Relaxed structures: Pt2NiAgCu8

One point defect at a time was put into Pt2NiAgCu8: Ni-on-Pt antisite; C interstitial. The perfect cell has 24 atoms. Its lattice was held, and the atoms relaxed.

A neutral Ni-on-Pt antisite in Pt2NiAgCu8 (P2/m), 24-atom cell, relaxed in r2SCAN:
24
Lattice="-5.2008 -3.6974 0.1061 -5.2008 3.6974 0.1061 2.7594 0 -7.9013" pbc="T T T"
Cu 0.156 0 -7.796
Ni -7.646 0 -7.658
Cu -5.04 0 -7.74
Cu -1.163 -1.82 -6.603
Cu -1.163 1.82 -6.603
Cu -3.723 -1.883 -6.491
Cu -3.723 1.883 -6.491
Cu -2.452 0 -5.326
Ni 0.189 0 -5.337
Cu -7.715 0 -5.155
Pt -5.013 0 -5.209
Cu -3.818 -1.896 -3.888
Ag -1.192 -1.791 -3.932
Ag -1.192 1.791 -3.932
Cu -3.818 1.896 -3.888
Pt -2.646 0 -2.472
Cu 0.035 0 -2.488
Pt -7.815 0 -2.382
Cu -5.188 0 -2.418
Cu -3.942 -1.85 -1.168
Cu -3.942 1.85 -1.168
Cu -6.469 -1.858 -1.062
Cu -6.469 1.858 -1.062
Ni -5.2 0 0.097

A neutral Ni-on-Pt antisite in Pt2NiAgCu8 (P2/m), 24-atom cell, relaxed in PBEsol:
24
Lattice="-5.1785 -3.6773 0.1022 -5.1785 3.6773 0.1022 2.7425 0 -7.8587" pbc="T T T"
Cu 0.15 0 -7.757
Cu -5.023 0 -7.703
Ni -7.616 0 -7.626
Cu -1.162 -1.811 -6.565
Cu -1.162 1.811 -6.565
Cu -3.714 -1.871 -6.459
Cu -3.714 1.871 -6.459
Cu -2.448 0 -5.289
Ni 0.178 0 -5.3
Pt -5 0 -5.18
Cu -7.684 0 -5.13
Cu -3.805 -1.883 -3.866
Ag -1.192 -1.786 -3.911
Ag -1.192 1.786 -3.911
Cu -3.805 1.883 -3.866
Pt -2.63 0 -2.468
Cu 0.036 0 -2.487
Pt -7.777 0 -2.378
Cu -5.163 0 -2.415
Cu -3.922 -1.84 -1.167
Cu -3.922 1.84 -1.167
Cu -6.441 -1.849 -1.068
Cu -6.441 1.849 -1.068
Ni -5.179 0 0.094

A neutral C interstitial in Pt2NiAgCu8 (P2/m), 24-atom cell, relaxed in r2SCAN:
25
Lattice="-5.2008 -3.6974 0.1061 -5.2008 3.6974 0.1061 2.7594 0 -7.9013" pbc="T T T"
C 1.579 0 -6.771
Cu -1.121 -1.856 -6.668
Cu -1.121 1.856 -6.668
Cu -3.635 -1.745 -6.571
Cu -3.635 1.745 -6.571
Pt -4.948 0 -5.253
Cu -2.391 0 -5.31
Pt 0.22 0 -5.347
Cu -7.541 0 -5.117
Cu -3.772 -1.838 -3.858
Cu -3.772 1.838 -3.858
Ag -6.355 -1.851 -3.815
Ag -6.355 1.851 -3.815
Cu 0.071 0 -2.568
Pt -2.575 0 -2.546
Pt -7.785 0 -2.408
Cu -5.127 0 -2.438
Cu -3.91 -1.853 -1.247
Cu -3.91 1.853 -1.247
Cu -6.427 -1.829 -1.143
Cu -6.427 1.829 -1.143
Cu -2.692 0 -0.071
Ni -10.311 0 0.123
Cu -7.766 0 0.103
Ni -5.161 0 0.051

A neutral C interstitial in Pt2NiAgCu8 (P2/m), 24-atom cell, relaxed in PBEsol:
25
Lattice="-5.1785 -3.6773 0.1022 -5.1785 3.6773 0.1022 2.7425 0 -7.8587" pbc="T T T"
C 1.562 0 -6.73
Cu -1.12 -1.846 -6.63
Cu -1.12 1.846 -6.63
Cu -3.628 -1.74 -6.535
Cu -3.628 1.74 -6.535
Cu -2.388 0 -5.279
Pt 0.208 0 -5.314
Pt -4.934 0 -5.221
Cu -7.516 0 -5.098
Ag -6.331 -1.839 -3.799
Cu -3.758 -1.831 -3.844
Ag -6.331 1.839 -3.799
Cu -3.758 1.831 -3.844
Cu 0.072 0 -2.561
Pt -2.563 0 -2.543
Pt -7.747 0 -2.403
Cu -5.104 0 -2.435
Cu -3.89 -1.842 -1.246
Cu -3.89 1.842 -1.246
Cu -6.401 -1.825 -1.143
Cu -6.401 1.825 -1.143
Cu -2.674 0 -0.074
Ni -5.139 0 0.047
Ni -10.263 0 0.113
Cu -7.731 0 0.099
